Tetragonal ScAuIn5 from first principles

This crystal was modelled from ScPdIn5 (P4/mmm) by replacing Pd by Au.

The DFT code relaxed the cell in r2SCAN, with the DFT code's soft PAW datasets, plane waves to 500 eV, Gaussian smearing of 0.1 eV. A copy was also relaxed with the hybrid HSE06 and PBEsol.

Computing times, on virtual CPUs of a shared Intel Xeon server
Method | k-points | One run
r2SCAN | 8×8×5 | 78 s on 1 CPU
PBEsol | 8×8×5 | 48 s on 1 CPU
r2SCAN+D3(BJ)-ATM | 8×8×5 | 64 s on 1 CPU
HSE06 | 7×7×4 | 87 s on 4 CPUs
One run is the wall time to compute the 7-atom cell from scratch, at fixed geometry with those k-points, plus any analysis of its bands, orbitals and charges, which differs between methods.

The resistivity is only the part that phonons cause in a perfect, ordered crystal, by the Boltzmann equation with harmonic phonons and no thermal expansion. In tests, half of 74 compounds measured 1.1 to 2 times r2SCAN's value, or 1.2 to 2.1 times PBEsol's, in part from their defects. A quarter measured more, carbides often several times as much, and a few about a third less than was computed. Spin-orbit coupling is left out, and can matter with Au: in tests with Ta, W, Re, Ir and Pt, leaving it out put the resistivity 4 to 36% low. The mean over directions is the inverse of the mean conductivity, and is near a polycrystal's value. HSE06 tends to make a metal's bands too wide and its moments too large, so a GGA is often nearer to measurement.

Property | Method and value
Formation energy (eV/atom) | r2SCAN gives −0.277, HSE06 gives −0.248, PBEsol gives −0.239
Volume per atom (Å³) | r2SCAN gives 23.41, HSE06 gives 23.54, PBEsol gives 22.88
Resistivity from phonons at 300 K (mean over directions), in μΩ cm | r2SCAN gives 30.1, PBEsol gives 27.8
Bulk modulus (GPa) | PBEsol gives 68

It has no band gap in r2SCAN, and the states at the Fermi level are mainly In p, Sc d and In s. It has none in HSE06 either.

At 0 K, r2SCAN finds no imaginary vibration in a supercell of 126 atoms, though the machine-learned potential PET-OMAD-S finds it unstable, with imaginary vibration in a supercell of 56 atoms (down to 40i cm⁻¹).

Tetragonal, P4/mmm (No. 123), with a = 4.726 Å, c = 7.335 Å
Sc 1a (0, 0, 0)
Au 1b (0, 0, 1/2)
In 1c (1/2, 1/2, 0), 4i (0, 1/2, 0.284)